Crystal record: DyFePd (Pnma)

The starting structure is that of EuPdZn (P21/m), with Eu replaced by Dy, and Zn replaced by Fe.

Method
VASP relaxed the atoms and the lattice in PBE, with PBE PAW potentials (Fe_pv, Pd, Dy_3), a 520 eV cutoff, Gaussian smearing of 0.1 eV and 4×6×4 k-points along the computed cell's own vectors. The spins are collinear and spin–orbit coupling is left out, so no moment has an orbital part. An atom's moment is the part within a sphere round it, so the atoms' moments needn't add up to the cell's. In a test, such moments on V to Ni lay typically 0.2 to 0.4 μB from measured ordered moments. In a test, a search of spin orders like the one below ended with antiparallel spins for three in four known antiferromagnets, and with parallel ones for seven in eight ferromagnets.

Computing times, on virtual CPUs of a shared server
Method | k-points | Work | Runs | Total CPU time
PBE (VASP) | 4×6×4 | 1 cell of 12 atoms, relaxed | 7 | 7.2 h
A total includes any relaxation, mostly from another method's geometry, and further runs for band edges, spin states, other properties or references, whose cells and meshes can differ.

The 4f electrons of Dy are frozen in the core, as in Dy³⁺, so no computed moment includes theirs. By Hund's rules the free ion has 10 μB, from spin and orbit together, and a crystal's field can lower that. The PBE formation energy is against the pure elements, each relaxed by the same method, and has no fitted corrections. In a test on known compounds, such values lay typically 0.05 eV per atom from measured enthalpies, and over 0.18 in one case of ten. It doesn't show whether the crystal is stable against other compounds.

Structure
The crystal is orthorhombic, Pnma (No. 62), with a = 7.020 Å, b = 4.295 Å, c = 7.605 Å. These and the sites are of the conventional cell, and the computed one has 12 atoms.

Element | Site | Position | Spin moment in PBE, without the 4f electrons of Dy (μB)
Fe | 4c | 0.1621, 1/4, 0.9234 | 2.79
Pd | 4c | 0.2111, 3/4, 0.0997 | 0.16
Dy | 4c | 0.0107, 1/4, 0.3070 | −0.24

Results
Property | Method and value
Net spin moment of the 12-atom cell, without the 4f electrons of Dy | PBE gives 10.83 μB
Formation energy | PBE gives −0.323 eV/atom
Volume | PBE gives 19.10 Å³ per atom

In PBE the state given has parallel spins, and no gap or one of under 0.1 eV. Its spins started with sizes of 3 μB on Fe. The crystal was first relaxed from a start with parallel spins, and two other patterns of signs were then tried at that geometry. The first state is the one given. The nearest other had antiparallel spins that cancel, and lay 52 meV per atom of Fe above it. An order that wasn't tried may lie lower. The relaxation kept the symmetry of the atoms and their starting spins. Any distortions of under 0.02 Å were then averaged out. The crystal started in the space group P21/m and ended in Pnma.